Relaxed structures: TaWMoSi6

Shear strain was applied to TaWMoSi6 between [100] and [010]. The strain is the decrease of the right angle between them, in hundredths of a radian. Indices refer to the conventional cell of the ordered crystal (Cm). Only the atoms relaxed in the strained cells.

TaWMoSi6 (Cm), relaxed in LDA (SIESTA):
{"group": "Cm", "cell": {"a": 8.511, "b": 3.187, "c": 9.634, "beta": 112.11}, "sites": [["Mo", "2a", 0.4991, 0.5, 0.6635], ["Si", "2a", 0.1659, 0.5, 0.556], ["Si", "2a", 0.166, 0.5, 0.8846], ["Si", "2a", 0.1661, 0.5, 0.2248], ["Si", "2a", 0.3338, 0, 0.4454], ["Si", "2a", 0.3339, 0, 0.1142], ["Si", "2a", 0.3343, 0, 0.7752], ["Ta", "2a", 0.0002, 0, 0.0001], ["W", "2a", 0.0006, 0, 0.3361]]}

TaWMoSi6 (Cm), +1.5% shear strain between [100] and [010], relaxed in PBEsol (GPAW):
9
Lattice="-4.2955 -1.6356 -0.0011 -4.2715 1.5714 -0.0011 3.6477 0.0274 -8.985" pbc="T T T"
Si -2.477 -0.015 -7.954
Si -0.034 -0.003 -6.96
W -6.14 -0.045 -5.965
Si -3.684 -0.026 -4.982
Si -1.243 -0.011 -3.991
Mo 1.22 0.009 -3.025
Si -4.883 -0.035 -2.028
Si -2.439 -0.021 -1.044
Ta -8.566 -0.064 -0.002

TaWMoSi6 (Cm), +1.5% shear strain between [100] and [010], relaxed in LDA (SIESTA):
9
Lattice="-4.2674 -1.625 -0.0001 -4.2435 1.5612 -0.0001 3.6258 0.0272 -8.9264" pbc="T T T"
Ta -4.884 -0.037 -8.925
Si -2.458 -0.015 -7.906
Si -0.031 -0.003 -6.92
W -6.098 -0.045 -5.926
Si -3.659 -0.026 -4.951
Si -1.233 -0.011 -3.964
Mo 1.213 0.009 -3.003
Si -4.85 -0.035 -2.007
Si -2.424 -0.021 -1.03

TaWMoSi6 (Cm), +3% shear strain between [100] and [010], relaxed in PBEsol (GPAW):
9
Lattice="-4.3076 -1.6677 -0.0011 -4.2594 1.5392 -0.001 3.6477 0.0547 -8.985" pbc="T T T"
Si -2.477 -0.03 -7.953
Si -0.034 -0.005 -6.96
W -6.14 -0.091 -5.965
Si -3.684 -0.052 -4.982
Si -1.243 -0.021 -3.992
Mo 1.22 0.018 -3.025
Si -4.883 -0.07 -2.028
Si -2.439 -0.043 -1.045
Ta -4.258 1.539 0

TaWMoSi6 (Cm), +3% shear strain between [100] and [010], relaxed in LDA (SIESTA):
9
Lattice="-4.2793 -1.6569 -0.0001 -4.2315 1.5293 -0.0001 3.6258 0.0544 -8.9264" pbc="T T T"
Ta -0.605 1.583 -8.925
Si -2.458 -0.031 -7.906
Si -0.031 -0.005 -6.92
W -6.098 -0.09 -5.926
Si -3.66 -0.052 -4.95
Si -1.233 -0.021 -3.964
Mo 1.213 0.018 -3.003
Si -4.85 -0.069 -2.007
Si -2.424 -0.042 -1.031

TaWMoSi6 (Cm), +4.5% shear strain between [100] and [010], relaxed in PBEsol (GPAW):
9
Lattice="-4.3196 -1.6998 -0.0011 -4.2474 1.5071 -0.001 3.6477 0.0821 -8.985" pbc="T T T"
Si -2.477 -0.045 -7.953
Si -0.034 -0.008 -6.96
W -6.14 -0.136 -5.964
Si -3.684 -0.078 -4.981
Si -1.243 -0.032 -3.992
Mo 1.22 0.026 -3.025
Si -4.883 -0.105 -2.028
Si -2.438 -0.064 -1.046
Ta -4.246 1.506 0

TaWMoSi6 (Cm), +4.5% shear strain between [100] and [010], relaxed in LDA (SIESTA):
9
Lattice="-4.2913 -1.6888 -0.0001 -4.2196 1.4974 -0.0001 3.6258 0.0816 -8.9264" pbc="T T T"
Ta -0.593 1.578 -8.925
Si -2.458 -0.046 -7.905
Si -0.031 -0.008 -6.92
W -1.879 -1.633 -5.926
Si -3.66 -0.078 -4.949
Si -1.233 -0.031 -3.965
Mo 1.213 0.026 -3.003
Si -4.85 -0.104 -2.007
Si -2.424 -0.063 -1.032
